Relaxed structures: Ni6MoSi6

Films of Ni6MoSi6 with (10-11) faces were cut to different thicknesses. Each has the bulk's composition, and bare surfaces. Indices refer to the conventional cell of the ordered crystal (P6/mmm). The in-plane lattice was held at the bulk's, and all atoms relaxed.

The (10-11) surface of Ni6MoSi6 (P6/mmm), 3.7 Å film, relaxed in PBE:
13
Lattice="4.8771 0 0 -2.4386 8.6277 0 0 0 15.4923" pbc="T T F"
Si 0 5.296 5.624
Ni 2.439 5.839 5.999
Ni 1.198 3.997 7.15
Ni 3.679 3.997 7.15
Si 2.439 7.679 7.168
Si 2.439 2.164 7.476
Mo 0 6.56 7.746
Si 0 2.329 8.017
Ni 1.24 0.495 8.343
Ni 3.637 0.495 8.343
Si 2.439 5.441 8.325
Ni 2.439 7.281 9.493
Si 0 7.824 9.868

The (10-11) surface of Ni6MoSi6 (P6/mmm), 7.4 Å film, relaxed in PBE:
26
Lattice="4.8771 0 0 -2.4386 8.6277 0 0 0 19.1753" pbc="T T F"
Si 0 4.372 6.617
Ni 2.439 4.983 6.711
Si 2.439 7.271 6.766
Si 2.439 2.608 6.921
Ni 1.299 0.51 6.96
Ni 3.578 0.51 6.96
Mo 0 6.585 7.801
Si 0 2.05 7.969
Ni 1.24 3.949 8.661
Ni 3.637 3.949 8.661
Si 2.439 5.942 8.931
Ni 2.439 8.474 8.926
Si 2.439 0.14 9.097
Si 2.439 2.284 10.079
Ni 0 2.578 10.249
Si 0 5.11 10.245
Ni -1.198 7.103 10.515
Ni 1.198 7.103 10.515
Si 0 0.375 11.206
Mo 2.439 4.467 11.374
Ni 1.299 1.914 12.215
Ni 3.578 1.914 12.215
Si 0 8.445 12.255
Si 0 3.782 12.41
Ni 0 6.07 12.464
Si 2.439 6.68 12.558

The (10-11) surface of Ni6MoSi6 (P6/mmm), 11.0 Å film, relaxed in PBE:
39
Lattice="4.8771 0 0 -2.4386 8.6277 0 0 0 22.8583" pbc="T T F"
Si 0 4.329 6.62
Ni 2.439 4.942 6.7
Si 2.439 7.223 6.669
Ni 1.289 0.523 6.93
Ni 3.588 0.523 6.93
Si 2.439 2.577 6.946
Mo 0 6.53 7.82
Si 0 1.955 8.143
Ni 1.235 3.894 8.649
Ni 3.642 3.894 8.649
Ni 2.439 8.272 8.776
Si 2.439 5.885 8.925
Si 2.439 0.149 9.022
Si 2.439 2.291 10.143
Si 0 5.159 10.216
Ni 0 2.813 10.449
Ni -1.22 7.126 10.53
Ni 1.22 7.126 10.53
Si 0 0.505 10.872
Mo 2.439 4.492 11.429
Si 0 8.479 11.986
Ni 1.22 1.858 12.328
Ni 3.657 1.858 12.328
Ni 0 6.172 12.409
Si 0 3.826 12.643
Si 2.439 6.693 12.716
Si 0 0.208 13.836
Si 2.439 3.1 13.933
Ni 2.439 0.712 14.082
Ni -1.235 5.09 14.209
Ni 1.235 5.09 14.209
Si 0 7.029 14.715
Mo 0 2.455 15.038
Si 2.439 6.408 15.913
Ni -1.289 8.462 15.928
Ni 1.289 8.462 15.928
Si 2.439 1.761 16.189
Ni 2.439 4.043 16.158
Si 0 4.656 16.239
